Crystal record: Ba3SnO5 (P-43m)

This crystal was built from Ba3GeO5 (P-43m) by replacing Ge by Sn.

Method
VASP relaxed the cell in HSE06, with PBE PAW potentials (O, Sn_d, Ba_sv_GW), a 520 eV cutoff, Gaussian smearing of 0.02 eV, 25% exact exchange screened at 0.2 1/Å, and energies, forces and stresses corrected to twice the k-points along each axis by r2SCAN's change. That geometry also served for G0W0@HSE06 (VASP). A copy was also relaxed with r2SCAN (VASP) and the machine-learned potential MACE-MPA-0.

Computing times, on virtual CPUs of a shared Intel Xeon server
Method | k-points | One run
HSE06 (VASP) | 2×2×2 | not given
r2SCAN (VASP) | 5×5×5 | not given
OFR2 (VASP) | 5×5×5 | not given
MS2 (GPAW) | 5×5×5 | 6.3 min on 2 CPUs
DD-RSH-CAM (VASP) | 3×3×3 | not given
G0W0@HSE06 (VASP) | 3×3×3 | not given
evGW0@r2SCAN (VASP) | 2×2×2 | not given
G0W0+BSE (VASP) | 5×5×5 | not given
MACE-MPA-0 | n/a | under 1 s on 1 CPU
One run is the wall time to compute the 9-atom cell from scratch, at fixed geometry with those k-points, plus any analysis of its bands, orbitals and charges, which differs between methods. One run of DD-RSH-CAM (VASP) leaves out the run for its permittivity. Semilocal runs correct the energies, forces and stresses of HSE06 (VASP) for a coarse k-mesh, and a single run's time leaves them out. The time of a method with +BSE in its name includes its semilocal bands and screening, but not the run whose gap it borrows.

The G0W0@HSE06 gap is rough, as its basis and k-mesh aren't fully converged. The HSE06 k-mesh is coarse, which can put its gap about 0.1 eV off.

Properties
Band gap (eV): HSE06 gives 2.63, G0W0@HSE06 gives 3.21, r2SCAN gives 1.69
Formation energy (eV/atom): HSE06 gives −2.373, r2SCAN gives −2.535, MACE-MPA-0 gives −2.432
Volume per atom (Å³): HSE06 gives 20.52, r2SCAN gives 20.64, MACE-MPA-0 gives 21.36
Harmonic-mean electron mass (m_e): r2SCAN gives 0.448
Highest TO phonon at Γ (cm⁻¹): MACE-MPA-0 gives 625

In HSE06 the gap is direct; the valence edge is mainly O p; the conduction edge is mainly O p and O s. The self-consistent evGW0@r2SCAN in the program VASP gives a band gap of 2.92 eV. Excitons were added by the Bethe-Salpeter equation (G0W0+BSE, in VASP), on r2SCAN bands moved rigidly to the gap of G0W0@HSE06. The equation's k-mesh and limited bands can put its refractive index 5% off, or 10% near the absorption edge. Too narrow a borrowed gap puts the excitons too low by as much, and an index too high. In G0W0+BSE, the mean refractive index at 589 nm is 1.98.

Stability
At 0 K, HSE06 finds it unstable against strain, though PBEsol in the program VASP finds no imaginary vibration at the zone centre.

Structure
Cubic, P-43m (No. 215), with a = 5.695 Å
O 1b (1/2, 1/2, 1/2), 4e (0.197, 0.197, 0.197)
Sn 1a (0, 0, 0)
Ba 3c (0, 1/2, 1/2)

Ba has 6 O at 2.68 to 2.85 Å; Sn has 4 O at 1.95 Å.